Monoclinic Ti2IrGe2 from first principles

The starting structure is a calculated one from the Alexandria database (agm002358559).

We optimised the atoms and lattice with plane-wave r2SCAN in our DFT code, keeping the symmetry. We then ran the hybrid HSE06 (our DFT code) on the result. For comparison we relaxed it with PBEsol (our DFT code) and the machine-learned potential PET-OMat-S.

Computing times, on virtual CPUs of a shared AMD EPYC server
Method | k-points | One run
r2SCAN (our DFT code) | 10×10×4 | 2 min on 1 CPU
r2SCAN (VASP) | 10×10×4 | not given
PBEsol (our DFT code) | 10×10×4 | 80 s on 1 CPU
r2SCAN+SOC (our DFT code) | 10×10×4 | 84 s on 4 CPUs
TM (VASP) | 10×10×4 | not given
HSE06 (our DFT code) | 10×10×4 | 1.8 min on 12 CPUs
HISS (our DFT code) | 10×10×4 | 2.2 min on 12 CPUs
PET-OMat-S | n/a | under 1 s on 1 CPU
One run is the wall time to compute the 10-atom cell from scratch, at fixed geometry with those k-points, plus any analysis of its bands, orbitals and charges, which differs between methods.

HSE06 tends to make a metal's bands too wide and its moments too large, so a GGA is often nearer to measurement. The density of states is a broadened average over interpolated bands, and can be 20% or more from the value at the Fermi level itself.

Formation energy (eV/atom): r2SCAN gives −0.643, PBEsol gives −0.635, PET-OMat-S gives −0.589
Volume per atom (Å³): r2SCAN gives 16.08, PBEsol gives 15.78, PET-OMat-S gives 16.32
Bulk modulus (GPa): PET-OMat-S gives 145
Density of states at E_F (states/eV per atom): r2SCAN gives 0.56, HSE06 gives 0.41, PBEsol gives 0.65
Highest phonon at Γ (cm⁻¹): PBEsol gives 280, PET-OMat-S gives 265

It has no band gap in r2SCAN, and the states at the Fermi level are mainly Ti d. It has none in HSE06 or HISS either.

At 0 K, PBEsol finds no imaginary vibration at the zone centre.

The crystal is monoclinic, C2/m (No. 12), with a = 9.641 Å, b = 3.917 Å, c = 9.434 Å, β = 115.5°. Its sites are Ti 4i (0.011, 0, 0.179), 4i (0.177, 0, 0.614); Ge 4i (0.641, 0, 0.046), 4i (0.552, 0, 0.391); Ir 4i (0.288, 0, 0.181).